Monoclinic VAl2P3O12 from first principles

The starting structure is that of GaAl2P3O12 (C2), with Ga replaced by V.

Method
VASP relaxed the atoms and the lattice in PBE+U, with PBE PAW potentials (O, Al, P, V_pv), a 520 eV cutoff, Gaussian smearing of 0.05 eV, U = 3.25 eV on V d and 5×5×2 k-points along the computed cell's own vectors. r2SCAN was run once at that geometry, with no U, from the same starting spins. The spins are collinear and spin–orbit coupling is left out, so no moment has an orbital part. An atom's moment is the part within a sphere round it, so the atoms' moments needn't add up to the cell's. In a test, such moments on V to Ni lay typically 0.2 to 0.4 μB from measured ordered moments.

Computing times, on virtual CPUs of a shared Intel Xeon server
Method | k-points | Work | Runs | Total CPU time
PBE+U (VASP) | 5×5×2 | 1 cell of 18 atoms, relaxed | 4 | 24 min
r2SCAN (VASP) | 5×5×2 | 1 cell of 18 atoms, fixed geometry | 1 | 26 min
A total includes any relaxation, mostly from another method's geometry, and further runs for band edges, spin states, other properties or references, whose cells and meshes can differ.

The PBE+U formation energy is against the pure elements, each relaxed by the same method but with no U on V. It includes the fitted corrections of Wang et al. (2021) that the Materials Project uses: −0.687 eV for each O and −1.700 eV for each V. In a test on known compounds, such values lay typically 0.05 eV per atom from measured enthalpies, and over 0.18 in one case of ten. It doesn't show whether the crystal is stable against other compounds.

Structure
The crystal is monoclinic, C2 (No. 5), with a = 8.909 Å, b = 5.041 Å, c = 11.362 Å, β = 90.4°. These and the sites are of the conventional cell, and the computed one has 18 atoms.

Element | Site | Position | Spin moment in PBE+U (μB) | Spin moment in r2SCAN (μB)
O | 4c | 0.3486, 0.2471, 0.4301 | 0.00 | 0.01
O | 4c | 0.2926, 0.4192, 0.2263 | 0.00 | 0.00
O | 4c | 0.0758, 0.3470, 0.9084 | 0.00 | 0.00
O | 4c | 0.1164, 0.7071, 0.0606 | 0.00 | 0.00
O | 4c | 0.2195, 0.9527, 0.2782 | 0.00 | 0.00
O | 4c | 0.0810, 0.3313, 0.3693 | 0.00 | 0.00
Al | 4c | 0.2638, 0.7333, 0.1634 | 0.00 | 0.00
P | 2a | 0, 0.5264, 0 | 0.00 | 0.00
P | 4c | 0.2364, 0.2374, 0.3259 | 0.00 | 0.01
V | 2b | 0, 0.5233, 1/2 | 1.88 | 1.83

Results
Property | Method and value
Net spin moment of the 18-atom cell | PBE+U gives 2.00 μB, r2SCAN gives 2.00 μB
Formation energy | PBE+U gives −2.958 eV/atom
Volume | PBE+U gives 14.17 Å³ per atom

In PBE+U the state given has parallel spins, and a gap at the computed k-points. Its spins started with sizes of 3 μB on V. The crystal was relaxed from a start with parallel spins. No other order was tried, so the true one is left open. The relaxation kept the symmetry of the atoms and their starting spins. Any distortions of under 0.02 Å were then averaged out.